Relaxed structures: NiPt3

The amount of Zn in NiPt3 was varied, by putting it in place of one Pt atom in cells of 32, 16 and 8 atoms. In each cell the atoms and the lattice relaxed.

Zn substituting for Pt in NiPt3 (Pm-3m), 4.17% Zn, spin-polarized, relaxed in PBEsol (our DFT code):
{"group": "P4/mmm", "cell": {"a": 7.65, "c": 7.615}, "sites": [["Ni", "4j", 0.2492, 0.2492, 0], ["Ni", "4k", 0.2489, 0.2489, 0.5], ["Pt", "1b", 0, 0, 0.5], ["Pt", "1c", 0.5, 0.5, 0], ["Pt", "1d", 0.5, 0.5, 0.5], ["Pt", "2e", 0, 0.5, 0.5], ["Pt", "2f", 0, 0.5, 0], ["Pt", "8s", 0, 0.2477, 0.2466], ["Pt", "8t", 0.2492, 0.5, 0.2499], ["Zn", "1a", 0, 0, 0]]}

Zn substituting for Pt in NiPt3 (Pm-3m), 8.33% Zn, spin-polarized, relaxed in PBEsol (our DFT code):
{"group": "I4/mmm", "cell": {"a": 7.655, "c": 7.576}, "sites": [["Ni", "8h", 0.2492, 0.2492, 0.5], ["Pt", "2b", 0, 0, 0.5], ["Pt", "4c", 0, 0.5, 0], ["Pt", "16n", 0, 0.2484, 0.247], ["Zn", "2a", 0, 0, 0]]}

Zn substituting for Pt in NiPt3 (Pm-3m), 16.7% Zn, spin-polarized, relaxed in PBEsol (our DFT code):
{"group": "I4/mmm", "cell": {"a": 5.421, "c": 7.469}, "sites": [["Ni", "4c", 0, 0.5, 0], ["Pt", "2a", 0, 0, 0], ["Pt", "8f", 0.25, 0.25, 0.25], ["Zn", "2b", 0, 0, 0.5]]}

Zn substituting for Pt in NiPt3 (Pm-3m), 16.7% Zn, spin-polarized, relaxed in LDA (VASP):
{"group": "I4/mmm", "cell": {"a": 5.389, "c": 7.426}, "sites": [["Ni", "4c", 0, 0.5, 0], ["Pt", "2a", 0, 0, 0], ["Pt", "8f", 0.25, 0.25, 0.25], ["Zn", "2b", 0, 0, 0.5]]}

Zn substituting for Pt in NiPt3 (Pm-3m), 16.7% Zn, spin-polarized, relaxed in r2SCAN (our DFT code):
{"group": "I4/mmm", "cell": {"a": 5.465, "c": 7.5}, "sites": [["Ni", "4c", 0, 0.5, 0], ["Pt", "2a", 0, 0, 0], ["Pt", "8f", 0.25, 0.25, 0.25], ["Zn", "2b", 0, 0, 0.5]]}
